Relaxed structures: InGaZnO4

In InGaZnO4, a fraction x of the In atoms was replaced by Al. Every composition used one cell of 14 atoms with 2 of these sites, and the atoms and the lattice relaxed.

InGaZnO4 (Cm), relaxed in LDA (VASP):
{"group": "Cm", "cell": {"a": 5.69, "b": 3.286, "c": 8.723, "beta": 102.55}, "sites": [["Ga", "2a", 0.2872, 0.5, 0.3614], ["In", "2a", 0.0029, 0, 0.0086], ["O", "2a", 0.1213, 0, 0.3635], ["O", "2a", 0.2113, 0.5, 0.1338], ["O", "2a", 0.295, 0, 0.8849], ["O", "2a", 0.3637, 0.5, 0.5914], ["Zn", "2a", 0.2187, 0, 0.6563]]}

AlInGa2Zn2O8 (Pm), relaxed in LDA (VASP):
{"group": "Pm", "cell": {"a": 5.555, "b": 3.178, "c": 8.643, "beta": 102.09}, "sites": [["Al", "1a", 0.996, 0, 0.9907], ["Ga", "1a", 0.2113, 0, 0.6443], ["Ga", "1b", 0.7153, 0.5, 0.6426], ["In", "1b", 0.4962, 0.5, 0.9876], ["O", "1a", 0.1443, 0, 0.4145], ["O", "1a", 0.2565, 0, 0.8769], ["O", "1a", 0.7333, 0, 0.1048], ["O", "1a", 0.8753, 0, 0.6303], ["O", "1b", 0.1742, 0.5, 0.1038], ["O", "1b", 0.3884, 0.5, 0.6591], ["O", "1b", 0.6302, 0.5, 0.4049], ["O", "1b", 0.8184, 0.5, 0.8741], ["Zn", "1a", 0.7853, 0, 0.3365], ["Zn", "1b", 0.2751, 0.5, 0.3299]]}

AlGaZnO4 (R3m), relaxed in LDA (VASP):
{"group": "R3m", "cell": {"a": 3.098, "c": 25.419}, "sites": [["Al", "3a", 0, 0, 0.004], ["Ga", "3a", 0, 0, 0.785], ["O", "3a", 0, 0, 0.1163], ["O", "3a", 0, 0, 0.3012], ["O", "3a", 0, 0, 0.7053], ["O", "3a", 0, 0, 0.8628], ["Zn", "3a", 0, 0, 0.2254]]}
